Relaxed structures: Sn2Ge2STe3

In Sn2Ge2STe3, a fraction x of the S atoms was replaced by Se. Every composition used one cell of 16 atoms with 2 of these sites, and the atoms and the lattice relaxed.

Sn2Ge2STe3 (Pm), relaxed in r2SCAN+rVV10 (VASP):
{"group": "Pm", "cell": {"a": 4.686, "b": 4.148, "c": 11.682, "beta": 91.46}, "sites": [["Ge", "1b", 0.5949, 0.5, 0.6121], ["Ge", "1b", 0.9189, 0.5, 0.1454], ["S", "1b", 0.9983, 0.5, 0.3462], ["Sn", "1a", 0.1029, 0, 0.8912], ["Sn", "1a", 0.3505, 0, 0.3894], ["Te", "1a", 0.5208, 0, 0.141], ["Te", "1a", 0.9858, 0, 0.6316], ["Te", "1b", 0.5279, 0.5, 0.8432]]}

Sn2Ge2STe3 (Pm), relaxed in rev-vdW-DF2 (VASP):
{"group": "Pm", "cell": {"a": 4.56, "b": 4.213, "c": 11.753, "beta": 91.0}, "sites": [["Ge", "1b", 0.5888, 0.5, 0.6111], ["Ge", "1b", 0.9334, 0.5, 0.1468], ["S", "1b", 0.9904, 0.5, 0.3489], ["Sn", "1a", 0.0852, 0, 0.8937], ["Sn", "1a", 0.3597, 0, 0.3885], ["Te", "1a", 0.5166, 0, 0.1364], ["Te", "1a", 0.9964, 0, 0.6314], ["Te", "1b", 0.5295, 0.5, 0.8431]]}

Sn4Ge4SeSTe6 (Cm), relaxed in rev-vdW-DF2 (VASP):
{"group": "Cm", "cell": {"a": 9.127, "b": 8.475, "c": 12.591, "beta": 110.45}, "sites": [["Ge", "2a", 0.2613, 0, 0.6145], ["Ge", "2a", 0.2616, 0.5, 0.6132], ["Ge", "2a", 0.3565, 0, 0.1474], ["Ge", "2a", 0.3586, 0.5, 0.1377], ["S", "2a", 0.4277, 0, 0.349], ["Se", "2a", 0.4364, 0.5, 0.3514], ["Sn", "4b", 0.1541, 0.2506, 0.8921], ["Sn", "4b", 0.2585, 0.2422, 0.3882], ["Te", "2a", 0.4072, 0, 0.8454], ["Te", "2a", 0.4086, 0.5, 0.8443], ["Te", "4b", 0.0614, 0.2519, 0.1359], ["Te", "4b", 0.067, 0.2506, 0.6322]]}

Sn2Ge2SeTe3 (Pm), relaxed in r2SCAN+rVV10 (VASP):
{"group": "Pm", "cell": {"a": 4.705, "b": 4.187, "c": 11.777, "beta": 90.85}, "sites": [["Ge", "1b", 0.6004, 0.5, 0.6165], ["Ge", "1b", 0.9092, 0.5, 0.1373], ["Se", "1b", 0.9905, 0.5, 0.3488], ["Sn", "1a", 0.0984, 0, 0.8889], ["Sn", "1a", 0.3718, 0, 0.3885], ["Te", "1a", 0.5172, 0, 0.1398], ["Te", "1a", 0.9887, 0, 0.6344], ["Te", "1b", 0.5239, 0.5, 0.8456]]}
